Relaxed structures: CoNi3Si8

Biaxial strain was applied to CoNi3Si8 in the (110) plane. Positive strain is tensile. The atoms and the rest of the lattice relaxed, so that the only stress is the imposed one.

CoNi3Si8 (Pm-3m), -0.8% biaxial strain in the (110) plane, relaxed in PBEsol (VASP):
{"group": "Cmmm", "cell": {"a": 7.514, "b": 7.618, "c": 5.313}, "sites": [["Co", "2c", 0, 0.5, 0.5], ["Ni", "2d", 0, 0, 0.5], ["Ni", "4e", 0.25, 0.25, 0], ["Si", "8n", 0, 0.2519, 0.2533], ["Si", "8o", 0.2482, 0.5, 0.2502]]}

CoNi3Si8 (Pm-3m), +0.8% biaxial strain in the (110) plane, relaxed in PBEsol (VASP):
{"group": "Cmmm", "cell": {"a": 7.532, "b": 7.635, "c": 5.399}, "sites": [["Co", "2c", 0, 0.5, 0.5], ["Ni", "2d", 0, 0, 0.5], ["Ni", "4e", 0.25, 0.25, 0], ["Si", "8n", 0, 0.2519, 0.2535], ["Si", "8o", 0.2481, 0.5, 0.2504]]}

CoNi3Si8 (Pm-3m), +1.6% biaxial strain in the (110) plane, relaxed in PBEsol (VASP):
{"group": "Cmmm", "cell": {"a": 7.49, "b": 7.695, "c": 5.442}, "sites": [["Co", "2c", 0, 0.5, 0.5], ["Ni", "2d", 0, 0, 0.5], ["Ni", "4e", 0.25, 0.25, 0], ["Si", "8n", 0, 0.252, 0.2551], ["Si", "8o", 0.2481, 0.5, 0.249]]}

CoNi3Si8 (Pm-3m), +1.6% biaxial strain in the (110) plane, other dimensions held, relaxed in PBEsol (VASP):
{"group": "Cmmm", "cell": {"a": 7.574, "b": 7.695, "c": 5.442}, "sites": [["Co", "2c", 0, 0.5, 0.5], ["Ni", "2d", 0, 0, 0.5], ["Ni", "4e", 0.25, 0.25, 0], ["Si", "8n", 0, 0.252, 0.2538], ["Si", "8o", 0.248, 0.5, 0.2503]]}
